Relaxed structures: MnPd

In MnPd, one Mn atom in 16 was replaced by Pb or Bi. All runs used one cell of 32 atoms, in which the atoms and the lattice relaxed.

Pb substituting for Mn in MnPd (Pm-3m), 1 in 16, spin-polarized, relaxed in PBEsol:
{"group": "Fm-3m", "cell": {"a": 12.298}, "sites": [["Mn", "4b", 0, 0, 0.5], ["Mn", "8c", 0.25, 0.25, 0.25], ["Mn", "24d", 0, 0.25, 0.25], ["Mn", "24e", 0, 0, 0.2541], ["Pb", "4a", 0, 0, 0], ["Pd", "32f", 0.1252, 0.1252, 0.3748], ["Pd", "32f", 0.1283, 0.1283, 0.1283]]}

Pb substituting for Mn in MnPd (Pm-3m), 1 in 16, spin-polarized, relaxed in r2SCAN:
{"group": "Fm-3m", "cell": {"a": 12.515}, "sites": [["Mn", "4b", 0, 0, 0.5], ["Mn", "8c", 0.25, 0.25, 0.25], ["Mn", "24d", 0, 0.25, 0.25], ["Mn", "24e", 0, 0, 0.2536], ["Pb", "4a", 0, 0, 0], ["Pd", "32f", 0.1251, 0.1251, 0.3749], ["Pd", "32f", 0.1278, 0.1278, 0.1278]]}

Bi substituting for Mn in MnPd (Pm-3m), 1 in 16, spin-polarized, relaxed in PBEsol:
{"group": "Fm-3m", "cell": {"a": 12.312}, "sites": [["Bi", "4a", 0, 0, 0], ["Mn", "4b", 0, 0, 0.5], ["Mn", "8c", 0.25, 0.25, 0.25], ["Mn", "24d", 0, 0.25, 0.25], ["Mn", "24e", 0, 0, 0.2548], ["Pd", "32f", 0.1251, 0.1251, 0.3749], ["Pd", "32f", 0.1289, 0.1289, 0.1289]]}

Bi substituting for Mn in MnPd (Pm-3m), 1 in 16, spin-polarized, relaxed in r2SCAN:
{"group": "Fm-3m", "cell": {"a": 12.532}, "sites": [["Bi", "4a", 0, 0, 0], ["Mn", "4b", 0, 0, 0.5], ["Mn", "8c", 0.25, 0.25, 0.25], ["Mn", "24d", 0, 0.25, 0.25], ["Mn", "24e", 0, 0, 0.2542], ["Pd", "32f", 0.125, 0.125, 0.375], ["Pd", "32f", 0.1285, 0.1285, 0.1285]]}
